Relaxed structures: Sr2CuNi3Sb4

One point defect at a time was put into Sr2CuNi3Sb4: Ni vacancy (5-fold site); C interstitial. The perfect cell has 30 atoms. Its lattice was held, and the atoms relaxed.

Sr2CuNi3Sb4 (P-4m2), relaxed in r2SCAN:
{"group": "P-4m2", "cell": {"a": 4.52, "c": 10.274}, "sites": [["Cu", "1b", 0.5, 0.5, 0], ["Ni", "1a", 0, 0, 0], ["Ni", "2g", 0, 0.5, 0.3803], ["Sb", "1c", 0.5, 0.5, 0.5], ["Sb", "1d", 0, 0, 0.5], ["Sb", "2g", 0, 0.5, 0.1306], ["Sr", "2g", 0, 0.5, 0.7573]]}

Sr2CuNi3Sb4 (P-4m2), relaxed in PBEsol:
{"group": "P-4m2", "cell": {"a": 4.479, "c": 10.175}, "sites": [["Cu", "1b", 0.5, 0.5, 0], ["Ni", "1a", 0, 0, 0], ["Ni", "2g", 0, 0.5, 0.3789], ["Sb", "1c", 0.5, 0.5, 0.5], ["Sb", "1d", 0, 0, 0.5], ["Sb", "2g", 0, 0.5, 0.1305], ["Sr", "2g", 0, 0.5, 0.7573]]}

A neutral Ni vacancy (5-fold site) in Sr2CuNi3Sb4 (P-4m2), 30-atom cell, relaxed in r2SCAN:
29
Lattice="4.5204 4.5204 0 -4.5204 9.0407 0 0 0 10.2743" pbc="T T T"
Ni 0.018 4.59 0.007
Cu -2.26 6.781 0.006
Cu 2.163 6.768 0.007
Ni 0 9.041 0.002
Cu -2.163 11.313 0.007
Ni -0.018 13.491 0.007
Sb 2.26 4.52 1.337
Sb -2.258 9.039 1.334
Sb 2.258 9.042 1.334
Sr 0 2.26 2.465
Sr -0.005 6.783 2.487
Sr 0.005 11.298 2.487
Ni 2.26 4.52 3.884
Ni -2.26 9.043 3.908
Ni 2.26 9.039 3.908
Sb 0.012 4.552 5.132
Sb -2.26 6.781 5.117
Sb 2.232 6.767 5.137
Sb 0 9.041 5.12
Sb -2.232 11.314 5.137
Sb -0.012 13.529 5.132
Ni -0.018 6.794 6.359
Ni 0.018 11.287 6.359
Sr -2.236 4.494 7.766
Sr 2.26 4.52 7.783
Sr -2.285 9.067 7.766
Sb -0.043 6.821 8.91
Sb 0.043 11.26 8.91
Sb 0 2.26 9.101

A neutral Ni vacancy (5-fold site) in Sr2CuNi3Sb4 (P-4m2), 30-atom cell, relaxed in PBEsol:
29
Lattice="4.4787 4.4787 0 -4.4787 8.9575 0 0 0 10.175" pbc="T T T"
Cu -2.239 6.718 0.011
Ni 0 8.957 0.008
Sb -2.24 4.48 1.325
Sb 2.239 4.479 1.318
Sb -2.238 8.956 1.325
Sr 0 2.239 2.432
Sr 0 6.717 2.469
Sr 0 11.198 2.469
Ni 2.239 4.479 3.837
Ni -2.232 4.469 3.86
Ni -2.247 8.967 3.86
Sb 2.245 2.253 5.1
Sb 0.013 4.489 5.094
Sb 4.465 4.468 5.094
Sb -2.239 6.718 5.067
Sb 2.234 6.704 5.1
Sb 0 8.957 5.071
Ni -0.01 6.725 6.311
Ni 0.01 11.19 6.311
Sr -2.227 4.466 7.696
Sr 2.239 4.479 7.716
Sr -2.252 8.97 7.696
Sb -0.036 6.753 8.832
Sb 0.036 11.162 8.832
Sb 0 2.239 8.953
Ni 0.008 4.531 10.173
Cu 2.172 6.714 10.174
Cu -2.172 11.201 10.174
Ni -0.008 13.384 10.173

A neutral C interstitial in Sr2CuNi3Sb4 (P-4m2), 30-atom cell, relaxed in r2SCAN:
31
Lattice="4.5204 4.5204 0 -4.5204 9.0407 0 0 0 10.2743" pbc="T T T"
Sb 2.489 4.418 1.275
Sb 2.175 9.098 1.35
Sb -2.191 8.999 1.395
Sr 0.058 6.711 2.39
Sr 0.059 2.288 2.484
Sr 0.056 11.272 2.542
Ni 2.273 4.555 3.808
Ni -2.228 4.53 3.884
Ni -2.217 9.041 3.91
Sb 0.007 0.02 5.065
Sb 2.285 2.295 5.072
Sb 0.034 4.536 5.094
Sb -2.208 6.787 5.117
Sb 2.29 6.793 5.094
Sb 0.038 9.03 5.123
Ni 0.027 2.275 6.303
Ni 0.018 11.326 6.28
Ni 0.053 6.775 6.38
Sr -2.271 9.079 7.647
Sr -2.215 4.561 7.705
Sr 2.209 4.561 7.799
Sb 0.074 2.159 8.837
Sb -0.023 11.352 8.795
Sb -0.084 6.99 8.913
Ni -0.215 4.288 10.231
C 1.048 5.55 10.231
Cu -2.427 6.838 10.242
Cu 2.416 6.918 10.232
Ni -4.313 8.988 10.229
Ni -0.038 9.229 10.234
Cu -2.187 11.115 10.221
